Relaxed structures: TaNbO5

The Nb and Ta atoms of TaNbO5 were arranged in different patterns on the sites that they share. All patterns used one cell of 14 atoms with 4 of these sites, and the atoms and the lattice relaxed.

TaNbO5 (C2/m), C2/m order with 0% unlike pairs, relaxed in r2SCAN (VASP):
{"group": "C2/m", "cell": {"a": 8.663, "b": 6.802, "c": 8.38, "beta": 99.7}, "sites": [["Nb", "4i", 0.0692, 0.5, 0.343], ["O", "4i", 0.1444, 0, 0.055], ["O", "4i", 0.1451, 0.5, 0.5579], ["O", "4i", 0.2454, 0, 0.7481], ["O", "8j", 0.0056, 0.2482, 0.2561], ["Ta", "4i", 0.0545, 0, 0.8375]]}

TaNbO5 (C2/m), C2/m order with 0% unlike pairs, relaxed in PBE (VASP):
{"group": "C2/m", "cell": {"a": 8.925, "b": 6.735, "c": 8.611, "beta": 95.94}, "sites": [["Nb", "4i", 0.0709, 0.5, 0.3435], ["O", "4i", 0.1386, 0, 0.046], ["O", "4i", 0.1389, 0.5, 0.55], ["O", "4i", 0.244, 0, 0.7472], ["O", "8j", 0.0069, 0.248, 0.2564], ["Ta", "4i", 0.0527, 0, 0.8375]]}

TaNbO5 (Cm), relaxed in r2SCAN (VASP):
{"group": "Cm", "cell": {"a": 8.369, "b": 6.811, "c": 5.464, "beta": 128.92}, "sites": [["Nb", "2a", 0.2104, 0, 0.1331], ["O", "2a", 0.0742, 0, 0.2961], ["O", "2a", 0.398, 0.5, 0.7145], ["O", "2a", 0.4862, 0, 0.5108], ["O", "4b", 0.2384, 0.248, 0.0065], ["Ta", "2a", 0.2678, 0.5, 0.8867]]}

TaNbO5 (C2/m), C2/m order with 100% unlike pairs, relaxed in r2SCAN (VASP):
{"group": "C2/m", "cell": {"a": 8.644, "b": 6.807, "c": 8.374, "beta": 99.9}, "sites": [["Nb", "4i", 0.1885, 0, 0.4099], ["O", "2b", 0, 0.5, 0], ["O", "2c", 0, 0, 0.5], ["O", "4e", 0.25, 0.25, 0], ["O", "4f", 0.25, 0.25, 0.5], ["O", "4i", 0.1041, 0.5, 0.6923], ["O", "4i", 0.1059, 0, 0.1936], ["Ta", "4i", 0.1882, 0.5, 0.9094]]}

TaNbO5 (C2/m), C2/m order with 100% unlike pairs, relaxed in PBE (VASP):
{"group": "C2/m", "cell": {"a": 8.902, "b": 6.743, "c": 8.597, "beta": 96.17}, "sites": [["Nb", "4i", 0.1885, 0, 0.4099], ["O", "2b", 0, 0.5, 0], ["O", "2c", 0, 0, 0.5], ["O", "4e", 0.25, 0.25, 0], ["O", "4f", 0.25, 0.25, 0.5], ["O", "4i", 0.1102, 0.5, 0.7002], ["O", "4i", 0.1117, 0, 0.2022], ["Ta", "4i", 0.1882, 0.5, 0.909]]}
